Relaxed structures: TbIrSi2

A uniaxial stress strained TbIrSi2 along [100]. Positive strain is tensile. Indices refer to the conventional cell of the ordered crystal (Immm). The atoms and the rest of the lattice relaxed, so that the only stress is the imposed one.

TbIrSi2 (Immm), -1% uniaxial strain along [100], spin-polarized, relaxed in PBE:
{"group": "Immm", "cell": {"a": 4.165, "b": 8.633, "c": 15.842}, "sites": [["Ir", "8l", 0, 0.2517, 0.3547], ["Si", "4i", 0, 0, 0.4251], ["Si", "4j", 0, 0.5, 0.4232], ["Si", "8l", 0, 0.1538, 0.2011], ["Tb", "4g", 0, 0.2567, 0], ["Tb", "4j", 0, 0.5, 0.206]]}

TbIrSi2 (Immm), -3% uniaxial strain along [100], spin-polarized, relaxed in PBE:
{"group": "Immm", "cell": {"a": 4.081, "b": 8.647, "c": 16.014}, "sites": [["Ir", "8l", 0, 0.2515, 0.3553], ["Si", "4i", 0, 0, 0.426], ["Si", "4j", 0, 0.5, 0.4235], ["Si", "8l", 0, 0.1538, 0.2026], ["Tb", "4g", 0, 0.2557, 0], ["Tb", "4j", 0, 0.5, 0.2049]]}

TbIrSi2 (Immm), -3% uniaxial strain along [100], other dimensions held, spin-polarized, relaxed in PBE:
{"group": "Immm", "cell": {"a": 4.081, "b": 8.625, "c": 15.762}, "sites": [["Ir", "8l", 0, 0.2512, 0.3554], ["Si", "4i", 0, 0, 0.4257], ["Si", "4j", 0, 0.5, 0.4234], ["Si", "8l", 0, 0.153, 0.2017], ["Tb", "4g", 0, 0.2563, 0], ["Tb", "4j", 0, 0.5, 0.2052]]}
